Relaxed structures: LaSe

One point defect at a time was put into LaSe: Se vacancy; La vacancy; N interstitial. The perfect cell has 32 atoms. Its lattice was held, and the atoms relaxed.

A neutral Se vacancy in LaSe (Fm-3m), 32-atom cell, relaxed in LDA (VASP):
{"group": "Im-3m", "cell": {"a": 11.965}, "sites": [["La", "8c", 0.25, 0.25, 0.25], ["La", "12d", 0, 0.25, 0.5], ["La", "12e", 0, 0, 0.2521], ["Se", "6b", 0, 0, 0.5], ["Se", "24h", 0, 0.2496, 0.2496]]}

A neutral La vacancy in LaSe (Fm-3m), 32-atom cell, relaxed in LDA (VASP):
{"group": "Im-3m", "cell": {"a": 11.965}, "sites": [["La", "6b", 0, 0, 0.5], ["La", "24h", 0, 0.2494, 0.2494], ["Se", "8c", 0.25, 0.25, 0.25], ["Se", "12d", 0, 0.25, 0.5], ["Se", "12e", 0, 0, 0.2471]]}

A neutral N interstitial in LaSe (Fm-3m), 32-atom cell, relaxed in LDA (VASP):
{"group": "I-43m", "cell": {"a": 11.965}, "sites": [["La", "8c", 0.1115, 0.1115, 0.1115], ["La", "24g", 0.1159, 0.3727, 0.3727], ["N", "2a", 0, 0, 0], ["Se", "8c", 0.1413, 0.1413, 0.8587], ["Se", "24g", 0.122, 0.122, 0.3655]]}
